Relaxed structures: Ti4Co3

In Ti4Co3, one Ti atom in 16 (next to 7 Co and 7 Ti) was replaced by Sc, Nb or Hf. All runs used one cell of 28 atoms, in which the atoms and the lattice relaxed.

Ti4Co3 (R-3), spin-polarized, relaxed in r2SCAN:
{"group": "R-3", "cell": {"a": 11.304, "c": 5.238}, "sites": [["Co", "18f", 0.048, 0.2369, 0.6719], ["Ti", "3a", 0, 0, 0], ["Ti", "3b", 0, 0, 0.5], ["Ti", "18f", 0.0489, 0.2436, 0.1689]]}

Sc substituting for Ti (next to 7 Co and 7 Ti) in Ti4Co3 (R-3), 1 in 16, spin-polarized, relaxed in r2SCAN:
28
Lattice="5.6821 3.278 -3.4855 -5.6838 3.2853 -3.4814 -0.0055 6.5679 3.4878" pbc="T T T"
Ti -0.003 6.562 -4.349
Ti 5.616 3.274 -3.465
Co 1.619 4.702 -3.457
Co 0.802 8.904 -3.454
Co -2.421 6.16 -3.43
Ti 3.18 2.818 -2.616
Ti -0.82 4.163 -2.602
Ti -4.868 5.693 -2.594
Ti 2.493 7.047 -2.617
Ti -1.655 8.477 -2.618
Ti 1.659 11.202 -2.593
Co 4.063 5.152 -1.76
Ti -0.002 6.554 -1.751
Co -0.731 10.801 -1.78
Co 0.757 2.369 -1.73
Co -3.271 3.754 -1.7
Co -4.094 7.937 -1.724
Co 3.256 9.372 -1.725
Ti -1.66 1.919 -0.88
Ti 1.661 4.645 -0.865
Ti -2.501 6.084 -0.867
Ti 4.853 7.451 -0.87
Ti 0.824 8.961 -0.862
Sc -3.187 10.34 -0.883
Co 2.426 7.035 -0.092
Co -0.806 4.229 -0.023
Co -1.589 8.383 0
Ti -0.019 6.559 0.853

Sc substituting for Ti (next to 7 Co and 7 Ti) in Ti4Co3 (R-3), 1 in 16, spin-polarized, relaxed in PBEsol:
28
Lattice="5.5912 3.2179 -3.417 -5.5877 3.2253 -3.4044 -0.0081 6.4469 3.4141" pbc="T T T"
Ti -0.01 6.437 -4.268
Ti 5.532 3.214 -3.401
Co 1.593 4.584 -3.4
Co -2.403 6.064 -3.373
Co 0.811 8.75 -3.389
Ti 3.145 2.761 -2.573
Ti 2.439 6.924 -2.567
Ti -1.618 8.307 -2.562
Ti -0.798 4.098 -2.542
Ti -4.796 5.586 -2.539
Ti 1.633 11.003 -2.549
Co 0.769 2.353 -1.695
Co -3.194 3.676 -1.657
Co 3.991 5.086 -1.727
Ti -0.001 6.433 -1.709
Co -4.022 7.772 -1.687
Co 3.167 9.218 -1.701
Co -0.734 10.57 -1.728
Ti 1.636 4.575 -0.851
Ti -2.447 5.971 -0.854
Ti 4.775 7.319 -0.85
Sc -3.135 10.157 -0.862
Ti -1.639 1.876 -0.85
Ti 0.808 8.782 -0.84
Co 2.423 6.888 -0.091
Co -0.82 4.137 -0.004
Co -1.56 8.255 0.012
Ti -0.017 6.436 0.842

Nb substituting for Ti (next to 7 Co and 7 Ti) in Ti4Co3 (R-3), 1 in 16, spin-polarized, relaxed in r2SCAN (doubtful):
28
Lattice="5.6591 3.271 -3.4816 -5.672 3.2803 -3.494 -0.0016 6.5571 3.4932" pbc="T T T"
Ti -0.009 6.558 -4.351
Co 1.608 4.688 -3.46
Co 0.793 8.888 -3.455
Co -2.424 6.125 -3.448
Ti 3.18 2.785 -2.601
Ti -0.845 4.165 -2.635
Ti -4.851 5.677 -2.609
Ti 2.477 7.033 -2.617
Ti -1.667 8.485 -2.613
Ti 1.657 11.19 -2.594
Co 4.04 5.141 -1.761
Ti -0.008 6.552 -1.751
Co -0.776 10.78 -1.772
Co 0.766 2.367 -1.741
Co -3.255 3.756 -1.716
Co -4.068 7.928 -1.736
Co 3.242 9.354 -1.717
Ti -1.668 1.916 -0.883
Ti 1.649 4.633 -0.868
Ti -2.489 6.077 -0.857
Ti 4.839 7.423 -0.88
Ti 0.823 8.951 -0.859
Nb -3.227 10.315 -0.868
Co 2.408 7.026 -0.056
Co -0.804 4.219 -0.025
Co -1.601 8.388 -0.003
Ti -5.666 9.838 -0.003
Ti 0.006 6.545 0.867

Nb substituting for Ti (next to 7 Co and 7 Ti) in Ti4Co3 (R-3), 1 in 16, spin-polarized, relaxed in PBEsol:
28
Lattice="5.5455 3.2161 -3.4051 -5.5672 3.2358 -3.422 -0.0062 6.4528 3.4144" pbc="T T T"
Ti -0.017 6.455 -4.258
Ti -5.538 3.239 -3.426
Co 1.574 4.581 -3.393
Co -2.42 6.06 -3.393
Co 0.781 8.761 -3.396
Ti 3.13 2.745 -2.558
Ti -0.824 4.11 -2.57
Ti -4.769 5.586 -2.567
Ti 2.406 6.926 -2.552
Ti -1.646 8.337 -2.561
Ti 1.606 11.013 -2.552
Co 0.761 2.354 -1.704
Co -3.177 3.673 -1.661
Co 3.968 5.078 -1.722
Ti -0.019 6.454 -1.712
Co -4.007 7.787 -1.704
Co 3.155 9.22 -1.687
Co -0.792 10.599 -1.748
Ti -1.63 1.877 -0.852
Ti 1.608 4.579 -0.86
Ti -2.44 5.973 -0.854
Ti 4.746 7.314 -0.857
Ti 0.785 8.802 -0.85
Nb -3.171 10.159 -0.846
Co 2.39 6.904 -0.05
Co -0.818 4.142 -0.017
Co -1.587 8.273 0.011
Ti 0.001 6.448 0.843

Hf substituting for Ti (next to 7 Co and 7 Ti) in Ti4Co3 (R-3), 1 in 16, spin-polarized, relaxed in PBEsol:
28
Lattice="5.5958 3.2169 -3.4206 -5.596 3.233 -3.4057 -0.0138 6.4539 3.4168" pbc="T T T"
Ti -0.015 6.442 -4.267
Ti 5.54 3.209 -3.396
Co 1.595 4.589 -3.402
Co -2.423 6.071 -3.372
Co 0.81 8.759 -3.396
Ti 3.15 2.774 -2.583
Ti 2.437 6.93 -2.571
Ti -1.617 8.313 -2.574
Ti -0.787 4.104 -2.537
Ti -4.811 5.597 -2.536
Ti 1.627 11.008 -2.549
Co 0.77 2.351 -1.688
Co -3.202 3.678 -1.66
Co 3.991 5.092 -1.732
Ti -0.008 6.443 -1.715
Co -4.031 7.792 -1.681
Co 3.166 9.223 -1.705
Co -0.75 10.572 -1.734
Ti 1.633 4.584 -0.853
Ti -2.451 5.978 -0.854
Ti 4.777 7.321 -0.857
Hf -3.151 10.171 -0.858
Ti -1.642 1.88 -0.848
Ti 0.806 8.79 -0.844
Co 2.419 6.893 -0.086
Co -0.826 4.144 -0.006
Co -1.571 8.268 0.011
Ti -0.027 6.442 0.845
